Relaxed structures: Ti5Mo3C2N2

One point defect at a time was put into Ti5Mo3C2N2: N vacancy; Ti vacancy (site 1 of 4); Mo vacancy (next to 1 C and 2 N). The perfect cell has 36 atoms. Its lattice was held, and the atoms relaxed.

A neutral N vacancy in Ti5Mo3C2N2 (C2), 36-atom cell, relaxed in r2SCAN:
35
Lattice="-2.9882 -4.3393 -5.9676 -2.9882 4.3393 -5.9676 5.8415 0 -5.9" pbc="T T T"
C -0.107 -0.006 -14.852
Mo -1.636 0.124 -13.461
Ti 1.193 0.001 -13.179
Ti -0.023 -2.294 -11.917
Mo 2.829 -2.139 -11.89
C -3.056 -0.061 -11.914
C 2.846 -0.067 -11.864
Ti 2.845 2.022 -11.868
Mo -0.131 2.183 -11.833
Ti -1.394 -0.112 -10.567
Ti 1.533 4.215 -10.51
N -1.487 -2.132 -10.416
Mo -4.399 0.119 -10.308
Mo 1.471 0.142 -10.293
N 1.452 2.202 -10.348
Ti -2.988 -2.202 -8.951
Ti -2.993 2.298 -8.977
Ti 2.912 -2.224 -8.85
Ti -0.047 -2.071 -8.936
C -0.07 -0.002 -8.909
Ti -0.046 2.093 -8.887
Ti 2.901 2.241 -8.85
Mo -1.63 0.13 -7.542
Mo 4.237 0.082 -7.525
N -1.591 2.206 -7.48
N 1.357 -2.144 -7.429
Ti 1.26 -0.114 -7.266
Ti -1.689 4.237 -7.329
Ti -0.079 -2.34 -5.967
Mo -0.038 2.202 -5.974
C 2.912 -0.057 -5.93
Ti -1.342 -0.107 -4.637
N -1.484 -2.141 -4.476
Mo 1.516 0.162 -4.382
C -0.031 0.032 -2.985

A neutral N vacancy in Ti5Mo3C2N2 (C2), 36-atom cell, relaxed in PBEsol:
35
Lattice="-2.9794 -4.2878 -5.9157 -2.9794 4.2878 -5.9157 5.8471 0 -5.86" pbc="T T T"
C -0.087 -0.026 -14.734
Mo -1.592 0.119 -13.332
Ti 1.264 -0.022 -13.127
Ti -0.025 -2.239 -11.802
Mo 2.846 -2.108 -11.788
C 2.861 -0.055 -11.775
C -3.033 -0.043 -11.817
Ti 2.846 2.018 -11.79
Mo -0.107 2.184 -11.745
Ti -1.42 -0.11 -10.442
Ti 1.502 4.172 -10.389
N -1.491 -2.114 -10.327
Mo -4.413 0.106 -10.251
N 1.445 2.164 -10.276
Mo 1.455 0.124 -10.239
Ti -2.978 -2.17 -8.881
Ti -0.034 -2.066 -8.854
Ti -2.982 2.252 -8.898
Ti 2.925 -2.209 -8.783
C -0.055 -0.012 -8.837
Ti -0.041 2.065 -8.825
Ti 2.893 2.192 -8.802
Mo -1.587 0.124 -7.455
N 1.389 -2.125 -7.364
Mo 4.293 0.105 -7.431
N -1.563 2.171 -7.41
Ti -1.626 4.187 -7.308
Ti 1.309 -0.111 -7.238
Ti -0.067 -2.282 -5.914
C 2.918 -0.031 -5.886
Mo -0.031 2.192 -5.923
Ti -1.378 -0.102 -4.559
N -1.493 -2.127 -4.44
Mo 1.496 0.152 -4.361
C -0.03 0.027 -2.958

A neutral Ti vacancy (site 1 of 4) in Ti5Mo3C2N2 (C2), 36-atom cell, relaxed in r2SCAN:
35
Lattice="-2.9882 -4.3393 -5.9676 -2.9882 4.3393 -5.9676 5.8415 0 -5.9" pbc="T T T"
C -0.112 0.01 -14.863
N 1.309 -2.143 -13.39
Mo -1.677 0.169 -13.429
Ti 1.201 -0.116 -13.213
Ti -0.1 -2.328 -11.885
C -3.033 -0.025 -11.913
Mo -0.074 2.205 -11.916
Mo 2.837 -2.134 -11.841
Ti -1.406 -0.098 -10.591
Ti 1.563 4.224 -10.545
N -1.496 -2.1 -10.384
Mo -4.389 0.169 -10.396
N 1.454 2.196 -10.368
Mo 1.483 0.138 -10.284
Ti -2.974 2.263 -9.043
Ti -3.014 -2.251 -8.939
Ti 2.876 -2.25 -8.895
C -0.054 0.001 -8.894
Ti -0.064 2.089 -8.919
Ti 2.876 2.286 -8.895
Ti -0.104 -2.076 -8.815
Mo -1.682 0.202 -7.626
Mo 4.269 0.138 -7.506
N -1.582 2.239 -7.473
N 1.361 -2.141 -7.402
Ti -1.672 4.242 -7.267
Ti 1.19 -0.202 -7.177
C -2.969 -0.057 -5.984
Ti -2.978 2.012 -5.973
C 2.879 -0.057 -5.906
Mo -0.045 2.172 -5.945
Ti -1.28 -0.202 -4.713
N -1.451 -2.141 -4.488
Mo 1.592 0.202 -4.265
C -0.036 0.001 -2.996

A neutral Ti vacancy (site 1 of 4) in Ti5Mo3C2N2 (C2), 36-atom cell, relaxed in PBEsol:
35
Lattice="-2.9794 -4.2878 -5.9157 -2.9794 4.2878 -5.9157 5.8471 0 -5.86" pbc="T T T"
C -0.093 0.003 -14.743
N 1.344 -2.124 -13.28
Mo -1.636 0.155 -13.312
Ti 1.249 -0.112 -13.136
Ti -0.078 -2.276 -11.79
Mo 2.864 -2.099 -11.767
C -3.017 0.006 -11.813
Mo -0.071 2.189 -11.803
Ti -1.42 -0.094 -10.477
Ti 1.544 4.176 -10.434
N -1.495 -2.084 -10.303
Mo -4.397 0.155 -10.314
N 1.45 2.164 -10.29
Mo 1.482 0.13 -10.216
Ti -2.962 2.222 -8.963
Ti -3.007 -2.223 -8.868
Ti 2.886 -2.222 -8.827
C -0.046 -0.008 -8.823
Ti -0.047 2.064 -8.842
Ti 2.886 2.24 -8.827
Ti -0.091 -2.065 -8.747
Mo -1.646 0.191 -7.536
Mo 4.291 0.13 -7.439
N -1.559 2.204 -7.407
N 1.38 -2.124 -7.338
Ti -1.634 4.194 -7.233
Ti 1.217 -0.196 -7.138
C -2.964 -0.044 -5.929
C 2.889 -0.044 -5.865
Ti -2.976 2.012 -5.92
Mo -0.037 2.178 -5.897
Ti -1.291 -0.196 -4.656
N -1.455 -2.124 -4.456
Mo 1.571 0.191 -4.258
C -0.029 -0.008 -2.971

A neutral Mo vacancy (next to 1 C and 2 N) in Ti5Mo3C2N2 (C2), 36-atom cell, relaxed in r2SCAN:
35
Lattice="-2.9882 -4.3393 -5.9676 -2.9882 4.3393 -5.9676 5.8415 0 -5.9" pbc="T T T"
C -0.112 0 -14.863
N 1.326 -2.122 -13.381
Mo -1.701 0.157 -13.426
Ti 1.224 -0.118 -13.23
Ti -0.16 -2.31 -11.915
C -3.033 -0.081 -11.913
Mo -0.072 2.231 -11.912
Mo 2.835 -2.109 -11.845
Ti -1.452 -0.175 -10.545
Ti 1.54 4.222 -10.528
N -1.474 -2.161 -10.354
Mo -4.365 0.157 -10.4
N 1.438 2.218 -10.377
Mo 1.425 0.169 -10.349
Ti -2.991 -2.242 -8.97
Ti 2.876 -2.272 -8.895
Ti -0.024 -2.065 -8.919
C -0.065 0.015 -8.907
Ti -0.087 2.097 -8.888
Ti -3.054 2.274 -8.939
Ti 2.876 2.285 -8.895
Mo -1.644 0.143 -7.574
N -1.604 2.178 -7.504
N 1.383 -2.13 -7.438
Ti 1.368 -0.144 -7.384
Mo 4.327 0.169 -7.441
Ti -1.626 4.164 -7.313
C -2.963 -0.03 -5.965
Ti -0.045 -2.273 -5.945
C 2.873 -0.03 -5.925
Ti -2.918 2.029 -5.943
N -1.473 -2.13 -4.452
Ti -1.458 -0.144 -4.507
Mo 1.554 0.143 -4.317
C -0.025 0.015 -2.984

A neutral Mo vacancy (next to 1 C and 2 N) in Ti5Mo3C2N2 (C2), 36-atom cell, relaxed in PBEsol:
35
Lattice="-2.9794 -4.2878 -5.9157 -2.9794 4.2878 -5.9157 5.8471 0 -5.86" pbc="T T T"
C -0.093 -0.01 -14.743
N 1.357 -2.105 -13.271
Mo -1.638 0.147 -13.286
Ti 1.298 -0.113 -13.174
Ti -0.142 -2.251 -11.813
Mo 2.859 -2.069 -11.763
C -3.017 -0.09 -11.813
Mo -0.065 2.219 -11.807
Ti -1.479 -0.166 -10.413
Ti 1.495 4.175 -10.396
N -1.494 -2.139 -10.284
Mo -4.395 0.147 -10.34
Mo 1.407 0.157 -10.297
N 1.436 2.182 -10.299
Ti -2.986 -2.218 -8.896
Ti -3.032 2.229 -8.874
Ti 2.886 -2.247 -8.827
Ti -0.022 -2.059 -8.836
C -0.053 0.003 -8.836
Ti -0.068 2.07 -8.814
Ti 2.886 2.241 -8.827
Mo -1.581 0.145 -7.46
N 1.406 -2.115 -7.375
Ti 1.424 -0.134 -7.366
Mo 4.366 0.157 -7.357
N -1.56 2.149 -7.426
Ti -1.574 4.122 -7.297
Ti -0.037 -2.231 -5.897
C -2.96 -0.014 -5.913
C 2.885 -0.014 -5.881
Ti -2.912 2.037 -5.897
N -1.481 -2.115 -4.419
Ti -1.498 -0.134 -4.428
Mo 1.507 0.145 -4.334
C -0.022 0.003 -2.958
